AgCu2AsTe3S (Cm)

AgCu2AsTe3S was modelled from AgCu2AsS4 (I-42m) by replacing 75% of the S by Se in an ordered pattern, then replacing Se by Te.

How was it computed?
The geometry is from r2SCAN (VASP, 520 eV cutoff) under symmetry constraints. Values from PBEsol (VASP) and the machine-learned potential MACE-MPA-0 follow a separate relaxation.

Computing times, on virtual CPUs of a shared Intel Xeon server
Method | k-points | One run
r2SCAN (VASP) | 8×8×7 | not given
r2SCAN (GPAW) | 8×8×7 | 16 min on 8 CPUs
PBEsol (VASP) | 8×8×7 | not given
r2SCAN-L (VASP) | 8×8×7 | not given
HSE06 (VASP) | 8×8×6 | not given
MACE-MPA-0 | n/a | under 1 s on 1 CPU
One run is the wall time to compute the 8-atom cell from scratch, at fixed geometry with those k-points, plus any analysis of its bands, orbitals and charges, which differs between methods. HSE06 (VASP) takes its exact exchange from every second k-point along each axis.

The formation energy's elemental references include the S8 molecule. The density of states is a broadened average over interpolated bands, and can be 20% or more from the value at the Fermi level itself.

What does the calculation predict?
Property | r2SCAN | PBEsol | MACE-MPA-0
Formation energy (eV/atom) | −0.092 | −0.025 | −0.078
Volume per atom (Å³) | 25.65 | 24.95 | 26.55
Bulk modulus (GPa) | n/a | n/a | 43
Density of states at E_F (states/eV per atom) | 0.11 | 0.20 | n/a

It has no band gap in r2SCAN, and the states at the Fermi level are mainly Te p and Cu d.

What is known of its stability?
At 0 K, MACE-MPA-0 finds no imaginary vibration in a supercell of 64 atoms.

Where are the atoms?
{"space_group": "Cm (No. 8)", "abc_angstrom": [8.504, 8.495, 7.019], "angles": [90, 125.97, 90], "sites": [["S", "2a", 0.393, 0, 0.264], ["Te", "4b", 0.3682, 0.2451, 0.7256], ["Te", "2a", 0.8698, 0, 0.2902], ["Cu", "4b", 0.4997, 0.2244, 0.4781], ["As", "2a", 0.4813, 0, 0.0109], ["Ag", "2a", 0.0203, 0, 0.0275]]}